Orthorhombic Ba2MgInAl6 from first principles

This crystal was derived from BaMgAl3 (I-4m2) by replacing 50% of the Mg by In in an ordered pattern.

How was it computed?
The geometry is from r2SCAN (our DFT code, 500 eV cutoff) under symmetry constraints. Values from the hybrid HSE06 (our DFT code) and PBEsol (our DFT code) follow a separate relaxation.

Computing times, on virtual CPUs of a shared AMD EPYC server
Method | k-points | One run
r2SCAN (our DFT code) | 5×5×5 | 70 s on 1 CPU
r2SCAN (VASP) | 5×5×5 | not given
PBEsol (our DFT code) | 5×5×5 | 39 s on 1 CPU
MS2 (VASP) | 5×5×5 | not given
HSE06 (our DFT code) | 5×5×5 | 92 s on 4 CPUs
One run is the wall time to compute the 10-atom cell from scratch, at fixed geometry with those k-points, plus any analysis of its bands, orbitals and charges, which differs between methods.

HSE06 tends to make a metal's bands too wide and its moments too large, so a GGA is often nearer to measurement. The density of states is a broadened average over interpolated bands, and can be 20% or more from the value at the Fermi level itself.

What does the calculation predict?
Formation energy (eV/atom): r2SCAN gives −0.286, HSE06 gives −0.283, PBEsol gives −0.247
Volume per atom (Å³): r2SCAN gives 25.04, HSE06 gives 24.89, PBEsol gives 24.25
Bulk modulus (GPa): HSE06 gives 49, PBEsol gives 50
Density of states within 0.4 eV of E_F (states/eV per atom): r2SCAN gives 0.26, HSE06 gives 0.22, PBEsol gives 0.29
Shear modulus (GPa): PBEsol gives 35
Debye temperature from elasticity (K): PBEsol gives 339

It has no band gap in r2SCAN. It has none in HSE06 either.

What is known of its stability?
At 0 K, r2SCAN finds no imaginary vibration at the zone centre. Its r2SCAN energy of mixing from BaMgAl3 and BaInAl3 in the I-4m2 structure is −8 meV/atom.

Where are the atoms?
The crystal is orthorhombic (C222). Its primitive cell in fractional coordinates:
a, b, c = 6.567, 6.56, 6.675 Å; α, β, γ = 119.43°, 90°, 90°
In 0.75 0 0.5
Mg 0.25 0.5 0.5
Al 0.75 0.5 0.5
Al 0.25 0 0.5
Al 0.0002 0.3861 0.7696
Al 0.4998 0.8835 0.7696
Al 0.4998 0.1165 0.2304
Al 0.0002 0.6139 0.2304
Ba 0.9983 0 0
Ba 0.5017 0.5 0